Relaxed structures: In5AlN6

In In5AlN6, every In atom was replaced by Sc or Ga. Each began in the structure of In5AlN6, and the atoms and the lattice relaxed within its symmetry.

Ga5AlN6 (P3m1), relaxed in PBEsol (VASP):
{"group": "P3m1", "cell": {"a": 3.17, "c": 15.464}, "sites": [["Al", "1a", 0, 0, 0.3333], ["Ga", "1a", 0, 0, 0.0007], ["Ga", "1a", 0, 0, 0.665], ["Ga", "1c", "2/3", "1/3", 0.1685], ["Ga", "1c", "2/3", "1/3", 0.497], ["Ga", "1c", "2/3", "1/3", 0.8328], ["N", "1a", 0, 0, 0.2107], ["N", "1a", 0, 0, 0.5387], ["N", "1a", 0, 0, 0.8744], ["N", "1c", "2/3", "1/3", 0.0422], ["N", "1c", "2/3", "1/3", 0.3703], ["N", "1c", "2/3", "1/3", 0.7065]]}

Sc5AlN6 (P3m1), held on the lattice of In5AlN6, relaxed in PBEsol (VASP):
{"group": "P3m1", "cell": {"a": 3.464, "c": 16.91}, "sites": [["Al", "1a", 0, 0, 0.329], ["N", "1a", 0, 0, 0.2147], ["N", "1a", 0, 0, 0.534], ["N", "1a", 0, 0, 0.8758], ["N", "1c", "2/3", "1/3", 0.0467], ["N", "1c", "2/3", "1/3", 0.3615], ["N", "1c", "2/3", "1/3", 0.7049], ["Sc", "1a", 0, 0, 0.0056], ["Sc", "1a", 0, 0, 0.6639], ["Sc", "1c", "2/3", "1/3", 0.1766], ["Sc", "1c", "2/3", "1/3", 0.4926], ["Sc", "1c", "2/3", "1/3", 0.8347]]}
